Relaxed structures: TiGe2

A uniaxial stress strained TiGe2 along [001]. Positive strain is tensile. The atoms and the rest of the lattice relaxed, so that the only stress is the imposed one.

TiGe2 (Fddd), relaxed in SCAN (VASP):
{"group": "Fddd", "origin": 2, "cell": {"a": 5.016, "b": 8.546, "c": 8.75}, "sites": [["Ge", "16f", 0.125, 0.2931, 0.125], ["Ti", "8b", 0.125, 0.125, 0.625]]}

TiGe2 (Fddd), relaxed in HSE03 (our DFT code):
{"group": "Fddd", "origin": 2, "cell": {"a": 5.047, "b": 8.604, "c": 8.697}, "sites": [["Ge", "16f", 0.125, 0.2946, 0.125], ["Ti", "8b", 0.125, 0.125, 0.625]]}

TiGe2 (Fddd), -0.5% uniaxial strain along [001], relaxed in r2SCAN (our DFT code):
{"group": "Fddd", "origin": 2, "cell": {"a": 5.054, "b": 8.632, "c": 8.688}, "sites": [["Ge", "16f", 0.125, 0.2941, 0.125], ["Ti", "8b", 0.125, 0.125, 0.625]]}

TiGe2 (Fddd), -0.5% uniaxial strain along [001], relaxed in PBEsol (our DFT code):
{"group": "Fddd", "origin": 2, "cell": {"a": 5.011, "b": 8.533, "c": 8.677}, "sites": [["Ge", "16f", 0.125, 0.2944, 0.125], ["Ti", "8b", 0.125, 0.125, 0.625]]}

TiGe2 (Fddd), -0.5% uniaxial strain along [001], relaxed in SCAN (VASP):
{"group": "Fddd", "origin": 2, "cell": {"a": 5.026, "b": 8.555, "c": 8.706}, "sites": [["Ge", "16f", 0.125, 0.2934, 0.125], ["Ti", "8b", 0.125, 0.125, 0.625]]}

TiGe2 (Fddd), -0.5% uniaxial strain along [001], relaxed in HSE06 (our DFT code):
{"group": "Fddd", "origin": 2, "cell": {"a": 5.053, "b": 8.612, "c": 8.635}, "sites": [["Ge", "16f", 0.125, 0.2951, 0.125], ["Ti", "8b", 0.125, 0.125, 0.625]]}

TiGe2 (Fddd), -0.5% uniaxial strain along [001], relaxed in LDA (CP2K):
{"group": "Fddd", "origin": 2, "cell": {"a": 4.979, "b": 8.486, "c": 8.578}, "sites": [["Ge", "16f", 0.125, 0.2954, 0.125], ["Ti", "8b", 0.125, 0.125, 0.625]]}

TiGe2 (Fddd), -1% uniaxial strain along [001], relaxed in r2SCAN (our DFT code):
{"group": "Fddd", "origin": 2, "cell": {"a": 5.062, "b": 8.638, "c": 8.645}, "sites": [["Ge", "16f", 0.125, 0.2943, 0.125], ["Ti", "8b", 0.125, 0.125, 0.625]]}

TiGe2 (Fddd), -1% uniaxial strain along [001], relaxed in PBEsol (our DFT code):
{"group": "Fddd", "origin": 2, "cell": {"a": 5.02, "b": 8.539, "c": 8.633}, "sites": [["Ge", "16f", 0.125, 0.2947, 0.125], ["Ti", "8b", 0.125, 0.125, 0.625]]}

TiGe2 (Fddd), -1% uniaxial strain along [001], relaxed in SCAN (VASP):
{"group": "Fddd", "origin": 2, "cell": {"a": 5.035, "b": 8.563, "c": 8.662}, "sites": [["Ge", "16f", 0.125, 0.2938, 0.125], ["Ti", "8b", 0.125, 0.125, 0.625]]}

TiGe2 (Fddd), -1% uniaxial strain along [001], relaxed in HSE06 (our DFT code):
{"group": "Fddd", "origin": 2, "cell": {"a": 5.062, "b": 8.592, "c": 8.623}, "sites": [["Ge", "16g", 0.125, 0.125, 0.4545], ["Ti", "8a", 0.125, 0.125, 0.125]]}

TiGe2 (Fddd), -1% uniaxial strain along [001], relaxed in LDA (CP2K):
{"group": "Fddd", "origin": 2, "cell": {"a": 4.988, "b": 8.491, "c": 8.535}, "sites": [["Ge", "16f", 0.125, 0.2956, 0.125], ["Ti", "8b", 0.125, 0.125, 0.625]]}

TiGe2 (Fddd), -1.5% uniaxial strain along [001], relaxed in r2SCAN (our DFT code):
{"group": "Fddd", "origin": 2, "cell": {"a": 5.071, "b": 8.601, "c": 8.643}, "sites": [["Ge", "16g", 0.125, 0.125, 0.4555], ["Ti", "8a", 0.125, 0.125, 0.125]]}

TiGe2 (Fddd), -1.5% uniaxial strain along [001], relaxed in PBEsol (our DFT code):
{"group": "Fddd", "origin": 2, "cell": {"a": 5.029, "b": 8.544, "c": 8.59}, "sites": [["Ge", "16f", 0.125, 0.2949, 0.125], ["Ti", "8b", 0.125, 0.125, 0.625]]}

TiGe2 (Fddd), -1.5% uniaxial strain along [001], relaxed in SCAN (VASP):
{"group": "Fddd", "origin": 2, "cell": {"a": 5.045, "b": 8.571, "c": 8.618}, "sites": [["Ge", "16f", 0.125, 0.2941, 0.125], ["Ti", "8b", 0.125, 0.125, 0.625]]}

TiGe2 (Fddd), -1.5% uniaxial strain along [001], relaxed in HSE03 (our DFT code):
{"group": "Fddd", "origin": 2, "cell": {"a": 5.077, "b": 8.567, "c": 8.64}, "sites": [["Ge", "16g", 0.125, 0.125, 0.4543], ["Ti", "8a", 0.125, 0.125, 0.125]]}

TiGe2 (Fddd), -1.5% uniaxial strain along [001], relaxed in HSE06 (our DFT code):
{"group": "Fddd", "origin": 2, "cell": {"a": 5.071, "b": 8.548, "c": 8.633}, "sites": [["Ge", "16g", 0.125, 0.125, 0.4543], ["Ti", "8a", 0.125, 0.125, 0.125]]}

TiGe2 (Fddd), -1.5% uniaxial strain along [001], relaxed in LDA (CP2K):
{"group": "Fddd", "origin": 2, "cell": {"a": 4.996, "b": 8.492, "c": 8.496}, "sites": [["Ge", "16g", 0.125, 0.125, 0.4541], ["Ti", "8a", 0.125, 0.125, 0.125]]}

TiGe2 (Fddd), -1.5% uniaxial strain along [001], other dimensions held, relaxed in r2SCAN (our DFT code):
{"group": "Fddd", "origin": 2, "cell": {"a": 5.045, "b": 8.601, "c": 8.625}, "sites": [["Ge", "16g", 0.125, 0.125, 0.4557], ["Ti", "8a", 0.125, 0.125, 0.125]]}

TiGe2 (Fddd), -1.5% uniaxial strain along [001], other dimensions held, relaxed in PBEsol (our DFT code):
{"group": "Fddd", "origin": 2, "cell": {"a": 5.001, "b": 8.526, "c": 8.59}, "sites": [["Ge", "16f", 0.125, 0.2947, 0.125], ["Ti", "8b", 0.125, 0.125, 0.625]]}

TiGe2 (Fddd), -1.5% uniaxial strain along [001], other dimensions held, relaxed in SCAN (VASP):
{"group": "Fddd", "origin": 2, "cell": {"a": 5.015, "b": 8.546, "c": 8.618}, "sites": [["Ge", "16f", 0.125, 0.2938, 0.125], ["Ti", "8b", 0.125, 0.125, 0.625]]}

TiGe2 (Fddd), -1.5% uniaxial strain along [001], other dimensions held, relaxed in HSE06 (our DFT code):
{"group": "Fddd", "origin": 2, "cell": {"a": 5.042, "b": 8.548, "c": 8.597}, "sites": [["Ge", "16g", 0.125, 0.125, 0.4546], ["Ti", "8a", 0.125, 0.125, 0.125]]}

TiGe2 (Fddd), -1.5% uniaxial strain along [001], other dimensions held, relaxed in LDA (CP2K):
{"group": "Fddd", "origin": 2, "cell": {"a": 4.97, "b": 8.48, "c": 8.492}, "sites": [["Ge", "16f", 0.125, 0.2956, 0.125], ["Ti", "8b", 0.125, 0.125, 0.625]]}
